Relaxed structures: Sr2CoWS6

In Sr2CoWS6 at 8 GPa, every Sr atom was replaced by Ca, Ba or Pb. Each began in the structure of Sr2CoWS6, and the atoms and the lattice relaxed at 8 GPa within its symmetry.

Ca2CoWS6 (Fm-3m), at 8 GPa, spin-polarized, relaxed in PBE (Quantum ESPRESSO):
{"group": "Fm-3m", "cell": {"a": 9.049}, "sites": [["Ca", "8c", 0.25, 0.25, 0.25], ["Co", "4a", 0, 0, 0], ["S", "24e", 0, 0, 0.2436], ["W", "4b", 0, 0, 0.5]]}

Ba2CoWS6 (Fm-3m), at 8 GPa, spin-polarized, relaxed in PBE (Quantum ESPRESSO):
{"group": "Fm-3m", "cell": {"a": 9.238}, "sites": [["Ba", "8c", 0.25, 0.25, 0.25], ["Co", "4a", 0, 0, 0], ["S", "24e", 0, 0, 0.2459], ["W", "4b", 0, 0, 0.5]]}

Pb2CoWS6 (Fm-3m), at 8 GPa, spin-polarized, relaxed in PBE (Quantum ESPRESSO):
{"group": "Fm-3m", "cell": {"a": 9.115}, "sites": [["Co", "4a", 0, 0, 0], ["Pb", "8c", 0.25, 0.25, 0.25], ["S", "24e", 0, 0, 0.244], ["W", "4b", 0, 0, 0.5]]}
